Relaxed structures: Ta4Nb4NiPd3

Hydrostatic pressure was applied to Ta4Nb4NiPd3. The atoms and the lattice relaxed at each pressure.

Ta4Nb4NiPd3 (I4mm), relaxed in r2SCAN (our DFT code):
{"group": "I4mm", "cell": {"a": 4.633, "c": 18.531}, "sites": [["Nb", "2a", 0, 0, 0.0442], ["Nb", "2a", 0, 0, 0.5425], ["Nb", "4b", 0, 0.5, 0.458], ["Ni", "2a", 0, 0, 0.2052], ["Pd", "2a", 0, 0, 0.7084], ["Pd", "4b", 0, 0.5, 0.2894], ["Ta", "2a", 0, 0, 0.3653], ["Ta", "2a", 0, 0, 0.8667], ["Ta", "4b", 0, 0.5, 0.1364]]}

Ta4Nb4NiPd3 (I4mm), relaxed in rMS-RPBEl (VASP):
{"group": "I4mm", "cell": {"a": 4.627, "c": 18.458}, "sites": [["Nb", "2a", 0, 0, 0.0442], ["Nb", "2a", 0, 0, 0.5426], ["Nb", "4b", 0, 0.5, 0.4579], ["Ni", "2a", 0, 0, 0.2057], ["Pd", "2a", 0, 0, 0.7083], ["Pd", "4b", 0, 0.5, 0.2895], ["Ta", "2a", 0, 0, 0.3653], ["Ta", "2a", 0, 0, 0.8666], ["Ta", "4b", 0, 0.5, 0.1363]]}

Ta4Nb4NiPd3 (I4mm), relaxed in r2SCAN+SOC (our DFT code):
{"group": "I4mm", "cell": {"a": 4.632, "c": 18.523}, "sites": [["Nb", "2a", 0, 0, 0.0443], ["Nb", "2a", 0, 0, 0.5426], ["Nb", "4b", 0, 0.5, 0.4579], ["Ni", "2a", 0, 0, 0.2052], ["Pd", "2a", 0, 0, 0.7084], ["Pd", "4b", 0, 0.5, 0.2894], ["Ta", "2a", 0, 0, 0.3652], ["Ta", "2a", 0, 0, 0.8667], ["Ta", "4b", 0, 0.5, 0.1364]]}

Ta4Nb4NiPd3 (I4mm), relaxed in HSE06 (our DFT code):
{"group": "I4mm", "cell": {"a": 4.619, "c": 18.555}, "sites": [["Nb", "2a", 0, 0, 0.0437], ["Nb", "2a", 0, 0, 0.5423], ["Nb", "4b", 0, 0.5, 0.4583], ["Ni", "2a", 0, 0, 0.2047], ["Pd", "2a", 0, 0, 0.7081], ["Pd", "4b", 0, 0.5, 0.2897], ["Ta", "2a", 0, 0, 0.366], ["Ta", "2a", 0, 0, 0.867], ["Ta", "4b", 0, 0.5, 0.1361]]}

Ta4Nb4NiPd3 (I4mm), relaxed in AM05 (SIESTA):
{"group": "I4mm", "cell": {"a": 4.601, "c": 18.351}, "sites": [["Nb", "2a", 0, 0, 0.0443], ["Nb", "2a", 0, 0, 0.5427], ["Nb", "4b", 0, 0.5, 0.4579], ["Ni", "2a", 0, 0, 0.2059], ["Pd", "2a", 0, 0, 0.7089], ["Pd", "4b", 0, 0.5, 0.2891], ["Ta", "2a", 0, 0, 0.3651], ["Ta", "2a", 0, 0, 0.8666], ["Ta", "4b", 0, 0.5, 0.1363]]}

Ta4Nb4NiPd3 (I4mm), at 1.5 GPa, relaxed in r2SCAN (our DFT code):
{"group": "I4mm", "cell": {"a": 4.621, "c": 18.485}, "sites": [["Nb", "2a", 0, 0, 0.0442], ["Nb", "2a", 0, 0, 0.5425], ["Nb", "4b", 0, 0.5, 0.458], ["Ni", "2a", 0, 0, 0.2054], ["Pd", "2a", 0, 0, 0.7085], ["Pd", "4b", 0, 0.5, 0.2893], ["Ta", "2a", 0, 0, 0.3653], ["Ta", "2a", 0, 0, 0.8667], ["Ta", "4b", 0, 0.5, 0.1364]]}

Ta4Nb4NiPd3 (I4mm), at 1.5 GPa, relaxed in PBEsol (our DFT code):
{"group": "I4mm", "cell": {"a": 4.596, "c": 18.317}, "sites": [["Nb", "2a", 0, 0, 0.0441], ["Nb", "2a", 0, 0, 0.5425], ["Nb", "4b", 0, 0.5, 0.4581], ["Ni", "2a", 0, 0, 0.2059], ["Pd", "2a", 0, 0, 0.7086], ["Pd", "4b", 0, 0.5, 0.2891], ["Ta", "2a", 0, 0, 0.3653], ["Ta", "2a", 0, 0, 0.8667], ["Ta", "4b", 0, 0.5, 0.1362]]}

Ta4Nb4NiPd3 (I4mm), at 1.5 GPa, relaxed in r2SCAN+SOC (our DFT code):
{"group": "I4mm", "cell": {"a": 4.621, "c": 18.476}, "sites": [["Nb", "2a", 0, 0, 0.0443], ["Nb", "2a", 0, 0, 0.5426], ["Nb", "4b", 0, 0.5, 0.4579], ["Ni", "2a", 0, 0, 0.2054], ["Pd", "2a", 0, 0, 0.7085], ["Pd", "4b", 0, 0.5, 0.2893], ["Ta", "2a", 0, 0, 0.3652], ["Ta", "2a", 0, 0, 0.8667], ["Ta", "4b", 0, 0.5, 0.1364]]}

Ta4Nb4NiPd3 (I4mm), at 1.5 GPa, relaxed in HSE06 (our DFT code):
{"group": "I4mm", "cell": {"a": 4.608, "c": 18.509}, "sites": [["Nb", "2a", 0, 0, 0.0438], ["Nb", "2a", 0, 0, 0.5423], ["Nb", "4b", 0, 0.5, 0.4583], ["Ni", "2a", 0, 0, 0.2049], ["Pd", "2a", 0, 0, 0.7082], ["Pd", "4b", 0, 0.5, 0.2896], ["Ta", "2a", 0, 0, 0.3659], ["Ta", "2a", 0, 0, 0.867], ["Ta", "4b", 0, 0.5, 0.1361]]}

Ta4Nb4NiPd3 (I4mm), at 3 GPa, relaxed in r2SCAN (our DFT code):
{"group": "I4mm", "cell": {"a": 4.61, "c": 18.441}, "sites": [["Nb", "2a", 0, 0, 0.0442], ["Nb", "2a", 0, 0, 0.5425], ["Nb", "4b", 0, 0.5, 0.458], ["Ni", "2a", 0, 0, 0.2055], ["Pd", "2a", 0, 0, 0.7086], ["Pd", "4b", 0, 0.5, 0.2892], ["Ta", "2a", 0, 0, 0.3652], ["Ta", "2a", 0, 0, 0.8667], ["Ta", "4b", 0, 0.5, 0.1364]]}

Ta4Nb4NiPd3 (I4mm), at 3 GPa, relaxed in PBEsol (our DFT code):
{"group": "I4mm", "cell": {"a": 4.586, "c": 18.275}, "sites": [["Nb", "2a", 0, 0, 0.0441], ["Nb", "2a", 0, 0, 0.5425], ["Nb", "4b", 0, 0.5, 0.4581], ["Ni", "2a", 0, 0, 0.206], ["Pd", "2a", 0, 0, 0.7087], ["Pd", "4b", 0, 0.5, 0.2891], ["Ta", "2a", 0, 0, 0.3653], ["Ta", "2a", 0, 0, 0.8668], ["Ta", "4b", 0, 0.5, 0.1362]]}

Ta4Nb4NiPd3 (I4mm), at 3 GPa, relaxed in r2SCAN+SOC (our DFT code):
{"group": "I4mm", "cell": {"a": 4.61, "c": 18.431}, "sites": [["Nb", "2a", 0, 0, 0.0443], ["Nb", "2a", 0, 0, 0.5426], ["Nb", "4b", 0, 0.5, 0.458], ["Ni", "2a", 0, 0, 0.2055], ["Pd", "2a", 0, 0, 0.7086], ["Pd", "4b", 0, 0.5, 0.2892], ["Ta", "2a", 0, 0, 0.3652], ["Ta", "2a", 0, 0, 0.8667], ["Ta", "4b", 0, 0.5, 0.1364]]}

Ta4Nb4NiPd3 (I4mm), at 3 GPa, relaxed in HSE06 (our DFT code):
{"group": "I4mm", "cell": {"a": 4.598, "c": 18.463}, "sites": [["Nb", "2a", 0, 0, 0.0438], ["Nb", "2a", 0, 0, 0.5423], ["Nb", "4b", 0, 0.5, 0.4583], ["Ni", "2a", 0, 0, 0.205], ["Pd", "2a", 0, 0, 0.7082], ["Pd", "4b", 0, 0.5, 0.2895], ["Ta", "2a", 0, 0, 0.3659], ["Ta", "2a", 0, 0, 0.867], ["Ta", "4b", 0, 0.5, 0.1361]]}

Ta4Nb4NiPd3 (I4mm), at 6 GPa, relaxed in r2SCAN (our DFT code):
{"group": "I4mm", "cell": {"a": 4.59, "c": 18.356}, "sites": [["Nb", "2a", 0, 0, 0.0442], ["Nb", "2a", 0, 0, 0.5425], ["Nb", "4b", 0, 0.5, 0.458], ["Ni", "2a", 0, 0, 0.2058], ["Pd", "2a", 0, 0, 0.7087], ["Pd", "4b", 0, 0.5, 0.2891], ["Ta", "2a", 0, 0, 0.3652], ["Ta", "2a", 0, 0, 0.8668], ["Ta", "4b", 0, 0.5, 0.1363]]}

Ta4Nb4NiPd3 (I4mm), at 6 GPa, relaxed in PBEsol (our DFT code):
{"group": "I4mm", "cell": {"a": 4.566, "c": 18.194}, "sites": [["Nb", "2a", 0, 0, 0.0441], ["Nb", "2a", 0, 0, 0.5425], ["Nb", "4b", 0, 0.5, 0.4581], ["Ni", "2a", 0, 0, 0.2062], ["Pd", "2a", 0, 0, 0.7088], ["Pd", "4b", 0, 0.5, 0.2889], ["Ta", "2a", 0, 0, 0.3653], ["Ta", "2a", 0, 0, 0.8668], ["Ta", "4b", 0, 0.5, 0.1362]]}

Ta4Nb4NiPd3 (I4mm), at 6 GPa, relaxed in rMS-RPBEl (VASP):
{"group": "I4mm", "cell": {"a": 4.584, "c": 18.285}, "sites": [["Nb", "2a", 0, 0, 0.0442], ["Nb", "2a", 0, 0, 0.5426], ["Nb", "4b", 0, 0.5, 0.458], ["Ni", "2a", 0, 0, 0.2061], ["Pd", "2a", 0, 0, 0.7086], ["Pd", "4b", 0, 0.5, 0.2891], ["Ta", "2a", 0, 0, 0.3653], ["Ta", "2a", 0, 0, 0.8667], ["Ta", "4b", 0, 0.5, 0.1362]]}

Ta4Nb4NiPd3 (I4mm), at 6 GPa, relaxed in r2SCAN+SOC (our DFT code):
{"group": "I4mm", "cell": {"a": 4.59, "c": 18.345}, "sites": [["Nb", "2a", 0, 0, 0.0442], ["Nb", "2a", 0, 0, 0.5425], ["Nb", "4b", 0, 0.5, 0.458], ["Ni", "2a", 0, 0, 0.2058], ["Pd", "2a", 0, 0, 0.7087], ["Pd", "4b", 0, 0.5, 0.2891], ["Ta", "2a", 0, 0, 0.3652], ["Ta", "2a", 0, 0, 0.8668], ["Ta", "4b", 0, 0.5, 0.1363]]}

Ta4Nb4NiPd3 (I4mm), at 6 GPa, relaxed in HSE06 (our DFT code):
{"group": "I4mm", "cell": {"a": 4.577, "c": 18.377}, "sites": [["Nb", "2a", 0, 0, 0.0437], ["Nb", "2a", 0, 0, 0.5423], ["Nb", "4b", 0, 0.5, 0.4583], ["Ni", "2a", 0, 0, 0.2053], ["Pd", "2a", 0, 0, 0.7084], ["Pd", "4b", 0, 0.5, 0.2893], ["Ta", "2a", 0, 0, 0.3658], ["Ta", "2a", 0, 0, 0.867], ["Ta", "4b", 0, 0.5, 0.1361]]}

Ta4Nb4NiPd3 (I4mm), at 6 GPa, relaxed in AM05 (SIESTA):
{"group": "I4mm", "cell": {"a": 4.561, "c": 18.192}, "sites": [["Nb", "2a", 0, 0, 0.0442], ["Nb", "2a", 0, 0, 0.5426], ["Nb", "4b", 0, 0.5, 0.4579], ["Ni", "2a", 0, 0, 0.2062], ["Pd", "2a", 0, 0, 0.7091], ["Pd", "4b", 0, 0.5, 0.2888], ["Ta", "2a", 0, 0, 0.3651], ["Ta", "2a", 0, 0, 0.8668], ["Ta", "4b", 0, 0.5, 0.1362]]}
